Relaxed structures: MnRu2Si

Biaxial strain was applied to MnRu2Si in the (001) plane. Positive strain is tensile. The atoms and the rest of the lattice relaxed, so that the only stress is the imposed one.

MnRu2Si (Fm-3m), -1.5% biaxial strain in the (001) plane, spin-polarized, relaxed in PBEsol (VASP):
{"group": "I4/mmm", "cell": {"a": 4.072, "c": 5.937}, "sites": [["Mn", "2a", 0, 0, 0], ["Ru", "4d", 0, 0.5, 0.25], ["Si", "2b", 0, 0, 0.5]]}

MnRu2Si (Fm-3m), +1.5% biaxial strain in the (001) plane, spin-polarized, relaxed in PBEsol (VASP):
{"group": "I4/mmm", "cell": {"a": 4.196, "c": 5.769}, "sites": [["Mn", "2a", 0, 0, 0], ["Ru", "4d", 0, 0.5, 0.25], ["Si", "2b", 0, 0, 0.5]]}

MnRu2Si (Fm-3m), +3% biaxial strain in the (001) plane, spin-polarized, relaxed in PBEsol (VASP):
{"group": "I4/mmm", "cell": {"a": 4.258, "c": 5.7}, "sites": [["Mn", "2a", 0, 0, 0], ["Ru", "4d", 0, 0.5, 0.25], ["Si", "2b", 0, 0, 0.5]]}

MnRu2Si (Fm-3m), +3% biaxial strain in the (001) plane, other dimensions held, spin-polarized, relaxed in PBEsol (VASP):
{"group": "I4/mmm", "cell": {"a": 4.258, "c": 5.847}, "sites": [["Mn", "2a", 0, 0, 0], ["Ru", "4d", 0, 0.5, 0.25], ["Si", "2b", 0, 0, 0.5]]}
